Relaxed structures: Ni6In2N

One point defect at a time was put into Ni6In2N: N vacancy; Ni vacancy; In vacancy. The perfect cell has 36 atoms. Its lattice was held, and the atoms relaxed.

Ni6In2N (Fm-3m), relaxed in r2SCAN+rVV10:
{"group": "Fm-3m", "cell": {"a": 7.503}, "sites": [["In", "8c", 0.25, 0.25, 0.25], ["N", "4a", 0, 0, 0], ["Ni", "24e", 0, 0, 0.2517]]}

A neutral N vacancy in Ni6In2N (Fm-3m), 36-atom cell, relaxed in r2SCAN:
{"group": "Pm-3m", "cell": {"a": 7.532}, "sites": [["In", "8g", 0.2462, 0.2462, 0.2462], ["N", "3c", 0, 0.5, 0.5], ["Ni", "6e", 0, 0, 0.2504], ["Ni", "6f", 0.2515, 0.5, 0.5], ["Ni", "12h", 0, 0.2488, 0.5]]}

A neutral N vacancy in Ni6In2N (Fm-3m), 36-atom cell, relaxed in PBEsol:
{"group": "Pm-3m", "cell": {"a": 7.5}, "sites": [["In", "8g", 0.2463, 0.2463, 0.2463], ["N", "3c", 0, 0.5, 0.5], ["Ni", "6e", 0, 0, 0.2503], ["Ni", "6f", 0.2516, 0.5, 0.5], ["Ni", "12h", 0, 0.2487, 0.5]]}

A neutral N vacancy in Ni6In2N (Fm-3m), 36-atom cell, relaxed in r2SCAN+rVV10:
{"group": "Pm-3m", "cell": {"a": 7.503}, "sites": [["In", "8g", 0.2463, 0.2463, 0.2463], ["N", "3c", 0, 0.5, 0.5], ["Ni", "6e", 0, 0, 0.2501], ["Ni", "6f", 0.252, 0.5, 0.5], ["Ni", "12h", 0, 0.2482, 0.5]]}

A neutral Ni vacancy in Ni6In2N (Fm-3m), 36-atom cell, relaxed in r2SCAN:
{"group": "P4mm", "cell": {"a": 7.532, "c": 7.532}, "sites": [["In", "4d", 0.2471, 0.2471, 0.7499], ["In", "4d", 0.2603, 0.2603, 0.2496], ["N", "1a", 0, 0, 0.0066], ["N", "1b", 0.5, 0.5, 0.9864], ["N", "2c", 0, 0.5, 0.5007], ["Ni", "1a", 0, 0, 0.2545], ["Ni", "1a", 0, 0, 0.7538], ["Ni", "1b", 0.5, 0.5, 0.7407], ["Ni", "2c", 0, 0.5, 0.2487], ["Ni", "2c", 0, 0.5, 0.7536], ["Ni", "4e", 0, 0.2483, 0.4963], ["Ni", "4e", 0, 0.2517, 0.0039], ["Ni", "4f", 0.2489, 0.5, 0.5053], ["Ni", "4f", 0.2525, 0.5, 0.9952]]}

A neutral Ni vacancy in Ni6In2N (Fm-3m), 36-atom cell, relaxed in PBEsol:
{"group": "P4mm", "cell": {"a": 7.5, "c": 7.5}, "sites": [["In", "4d", 0.2473, 0.2473, 0.7498], ["In", "4d", 0.2604, 0.2604, 0.2495], ["N", "1a", 0, 0, 0.006], ["N", "1b", 0.5, 0.5, 0.9884], ["N", "2c", 0, 0.5, 0.5008], ["Ni", "1a", 0, 0, 0.2543], ["Ni", "1a", 0, 0, 0.7532], ["Ni", "1b", 0.5, 0.5, 0.7414], ["Ni", "2c", 0, 0.5, 0.2487], ["Ni", "2c", 0, 0.5, 0.7536], ["Ni", "4e", 0, 0.2482, 0.4963], ["Ni", "4e", 0, 0.2518, 0.0038], ["Ni", "4f", 0.2491, 0.5, 0.5053], ["Ni", "4f", 0.252, 0.5, 0.9951]]}

A neutral Ni vacancy in Ni6In2N (Fm-3m), 36-atom cell, relaxed in r2SCAN+rVV10:
{"group": "P4mm", "cell": {"a": 7.503, "c": 7.503}, "sites": [["In", "4d", 0.2472, 0.2472, 0.7499], ["In", "4d", 0.2605, 0.2605, 0.2496], ["N", "1a", 0, 0, 0.0063], ["N", "1b", 0.5, 0.5, 0.9878], ["N", "2c", 0, 0.5, 0.5007], ["Ni", "1a", 0, 0, 0.2548], ["Ni", "1a", 0, 0, 0.753], ["Ni", "1b", 0.5, 0.5, 0.7412], ["Ni", "2c", 0, 0.5, 0.2482], ["Ni", "2c", 0, 0.5, 0.754], ["Ni", "4e", 0, 0.2478, 0.4963], ["Ni", "4e", 0, 0.2522, 0.0039], ["Ni", "4f", 0.2496, 0.5, 0.5052], ["Ni", "4f", 0.2517, 0.5, 0.9952]]}

A neutral In vacancy in Ni6In2N (Fm-3m), 36-atom cell, relaxed in r2SCAN:
{"group": "P-43m", "cell": {"a": 7.532}, "sites": [["In", "1b", 0.5, 0.5, 0.5], ["In", "3c", 0, 0.5, 0.5], ["In", "3d", 0, 0, 0.5], ["N", "4e", 0.2429, 0.2429, 0.7571], ["Ni", "12i", 0.0058, 0.2465, 0.2465], ["Ni", "12i", 0.2492, 0.2492, 0.5022]]}

A neutral In vacancy in Ni6In2N (Fm-3m), 36-atom cell, relaxed in PBEsol:
{"group": "P-43m", "cell": {"a": 7.5}, "sites": [["In", "1b", 0.5, 0.5, 0.5], ["In", "3c", 0, 0.5, 0.5], ["In", "3d", 0, 0, 0.5], ["N", "4e", 0.2435, 0.2435, 0.7565], ["Ni", "12i", 0.0055, 0.2462, 0.2462], ["Ni", "12i", 0.2492, 0.2492, 0.5018]]}

A neutral In vacancy in Ni6In2N (Fm-3m), 36-atom cell, relaxed in r2SCAN+rVV10:
{"group": "P-43m", "cell": {"a": 7.503}, "sites": [["In", "1b", 0.5, 0.5, 0.5], ["In", "3c", 0, 0.5, 0.5], ["In", "3d", 0, 0, 0.5], ["N", "4e", 0.2431, 0.2431, 0.7569], ["Ni", "12i", 0.0061, 0.2462, 0.2462], ["Ni", "12i", 0.2492, 0.2492, 0.5015]]}
